Relaxed structures: Sc3TiN4

One point defect at a time was put into Sc3TiN4: N vacancy (next to 4 Sc and 2 Ti); Sc vacancy (site 2 of 2); Ti vacancy. The perfect cell has 32 atoms. Its lattice was held, and the atoms relaxed.

Sc3TiN4 (Cmmm), relaxed in PBEsol:
{"group": "Cmmm", "cell": {"a": 6.219, "b": 8.769, "c": 3.099}, "sites": [["N", "4h", 0.2397, 0.5, 0.5], ["N", "4i", 0, 0.2561, 0], ["Sc", "2a", 0, 0, 0], ["Sc", "4f", 0.25, 0.25, 0.5], ["Ti", "2b", 0, 0.5, 0]]}

Sc3TiN4 (Cmmm), relaxed in r2SCAN+D3(BJ)-ATM:
{"group": "Cmmm", "cell": {"a": 6.247, "b": 8.809, "c": 3.114}, "sites": [["N", "4h", 0.2399, 0.5, 0.5], ["N", "4i", 0, 0.2561, 0], ["Sc", "2a", 0, 0, 0], ["Sc", "4f", 0.25, 0.25, 0.5], ["Ti", "2b", 0, 0.5, 0]]}

A neutral N vacancy (next to 4 Sc and 2 Ti) in Sc3TiN4 (Cmmm), 32-atom cell, relaxed in r2SCAN:
{"group": "Imm2", "cell": {"a": 8.831, "b": 12.487, "c": 6.262}, "sites": [["N", "2a", 0, 0, 0.2605], ["N", "2b", 0, 0.5, 0.2583], ["N", "2b", 0, 0.5, 0.7404], ["N", "4d", 0, 0.2491, 0.7402], ["N", "4d", 0, 0.2492, 0.2592], ["N", "8e", 0.2417, 0.1249, 0.5009], ["N", "8e", 0.2456, 0.3756, 0.4998], ["Sc", "4c", 0.2447, 0.5, 0.2519], ["Sc", "4c", 0.2472, 0, 0.2514], ["Sc", "4d", 0, 0.1295, 0.0099], ["Sc", "4d", 0, 0.3758, 0.9977], ["Sc", "8e", 0.247, 0.2487, 0.7492], ["Ti", "4d", 0, 0.1342, 0.4881], ["Ti", "4d", 0, 0.377, 0.5023]]}

A neutral N vacancy (next to 4 Sc and 2 Ti) in Sc3TiN4 (Cmmm), 32-atom cell, relaxed in PBEsol:
{"group": "Imm2", "cell": {"a": 8.769, "b": 12.397, "c": 6.219}, "sites": [["N", "2a", 0, 0, 0.2612], ["N", "2b", 0, 0.5, 0.2587], ["N", "2b", 0, 0.5, 0.7402], ["N", "4d", 0, 0.249, 0.7398], ["N", "4d", 0, 0.2492, 0.2593], ["N", "8e", 0.2416, 0.1249, 0.5009], ["N", "8e", 0.2457, 0.3756, 0.4998], ["Sc", "4c", 0.2445, 0.5, 0.252], ["Sc", "4c", 0.2473, 0, 0.2515], ["Sc", "4d", 0, 0.1296, 0.0097], ["Sc", "4d", 0, 0.3758, 0.9976], ["Sc", "8e", 0.247, 0.2487, 0.7492], ["Ti", "4d", 0, 0.1343, 0.488], ["Ti", "4d", 0, 0.377, 0.5023]]}

A neutral N vacancy (next to 4 Sc and 2 Ti) in Sc3TiN4 (Cmmm), 32-atom cell, relaxed in r2SCAN+D3(BJ)-ATM:
{"group": "Imm2", "cell": {"a": 8.809, "b": 12.456, "c": 6.247}, "sites": [["N", "2a", 0, 0, 0.2606], ["N", "2b", 0, 0.5, 0.2583], ["N", "2b", 0, 0.5, 0.7405], ["N", "4d", 0, 0.2491, 0.7402], ["N", "4d", 0, 0.2493, 0.2591], ["N", "8e", 0.2417, 0.1249, 0.5009], ["N", "8e", 0.2456, 0.3755, 0.4998], ["Sc", "4c", 0.245, 0.5, 0.2518], ["Sc", "4c", 0.2473, 0, 0.2513], ["Sc", "4d", 0, 0.1294, 0.0097], ["Sc", "4d", 0, 0.3758, 0.9978], ["Sc", "8e", 0.247, 0.2487, 0.7493], ["Ti", "4d", 0, 0.1339, 0.4882], ["Ti", "4d", 0, 0.3769, 0.5022]]}

A neutral Sc vacancy (site 2 of 2) in Sc3TiN4 (Cmmm), 32-atom cell, relaxed in r2SCAN:
{"group": "C2/m", "cell": {"a": 10.826, "b": 12.487, "c": 6.262, "beta": 125.34}, "sites": [["N", "4i", 0.245, 0, 0.2628], ["N", "4i", 0.2452, 0.5, 0.2552], ["N", "8j", 0.0036, 0.1235, 0.751], ["N", "8j", 0.0149, 0.3684, 0.2528], ["N", "8j", 0.2478, 0.2548, 0.7389], ["Sc", "2a", 0, 0, 0], ["Sc", "2b", 0, 0.5, 0], ["Sc", "2c", 0, 0, 0.5], ["Sc", "4g", 0, 0.2442, 0], ["Sc", "4h", 0, 0.2483, 0.5], ["Sc", "8j", 0.244, 0.3771, 0.9884], ["Ti", "8j", 0.233, 0.3783, 0.4918]]}

A neutral Sc vacancy (site 2 of 2) in Sc3TiN4 (Cmmm), 32-atom cell, relaxed in PBEsol:
{"group": "C2/m", "cell": {"a": 10.75, "b": 12.397, "c": 6.219, "beta": 125.34}, "sites": [["N", "4i", 0.2451, 0.5, 0.7276], ["N", "4i", 0.2459, 0, 0.7362], ["N", "8j", 0.0019, 0.3763, 0.7545], ["N", "8j", 0.0143, 0.131, 0.2756], ["N", "8j", 0.2481, 0.2457, 0.257], ["Sc", "2b", 0, 0.5, 0], ["Sc", "2c", 0, 0, 0.5], ["Sc", "2d", 0, 0.5, 0.5], ["Sc", "4g", 0, 0.2507, 0], ["Sc", "4h", 0, 0.2549, 0.5], ["Sc", "8j", 0.2441, 0.123, 0.9995], ["Ti", "8j", 0.2355, 0.122, 0.478]]}

A neutral Sc vacancy (site 2 of 2) in Sc3TiN4 (Cmmm), 32-atom cell, relaxed in r2SCAN+D3(BJ)-ATM:
{"group": "C2/m", "cell": {"a": 10.8, "b": 12.456, "c": 6.247, "beta": 125.34}, "sites": [["N", "4i", 0.2452, 0, 0.2628], ["N", "4i", 0.2454, 0.5, 0.2554], ["N", "8j", 0.0031, 0.1235, 0.7505], ["N", "8j", 0.0146, 0.3686, 0.2528], ["N", "8j", 0.2479, 0.2546, 0.7391], ["Sc", "2a", 0, 0, 0], ["Sc", "2b", 0, 0.5, 0], ["Sc", "2c", 0, 0, 0.5], ["Sc", "4g", 0, 0.2444, 0], ["Sc", "4h", 0, 0.2486, 0.5], ["Sc", "8j", 0.2438, 0.3771, 0.9883], ["Ti", "8j", 0.2335, 0.3783, 0.4921]]}

A neutral Ti vacancy in Sc3TiN4 (Cmmm), 32-atom cell, relaxed in r2SCAN:
{"group": "Immm", "cell": {"a": 6.262, "b": 8.831, "c": 12.487}, "sites": [["N", "4g", 0, 0.2507, 0], ["N", "4h", 0, 0.2367, 0.5], ["N", "8l", 0, 0.2605, 0.2532], ["N", "8m", 0.2314, 0.5, 0.1217], ["N", "8m", 0.2438, 0, 0.1395], ["Sc", "2a", 0, 0, 0], ["Sc", "2c", 0, 0, 0.5], ["Sc", "4i", 0, 0, 0.2539], ["Sc", "16o", 0.2439, 0.2564, 0.3772], ["Ti", "2d", 0, 0.5, 0], ["Ti", "4j", 0, 0.5, 0.253]]}

A neutral Ti vacancy in Sc3TiN4 (Cmmm), 32-atom cell, relaxed in PBEsol:
{"group": "Immm", "cell": {"a": 6.219, "b": 8.769, "c": 12.397}, "sites": [["N", "4g", 0, 0.2515, 0], ["N", "4h", 0, 0.2373, 0.5], ["N", "8l", 0, 0.26, 0.253], ["N", "8m", 0.232, 0.5, 0.1219], ["N", "8m", 0.2444, 0, 0.1388], ["Sc", "2a", 0, 0, 0], ["Sc", "2c", 0, 0, 0.5], ["Sc", "4i", 0, 0, 0.2538], ["Sc", "16o", 0.2443, 0.2561, 0.377], ["Ti", "2d", 0, 0.5, 0], ["Ti", "4j", 0, 0.5, 0.2524]]}
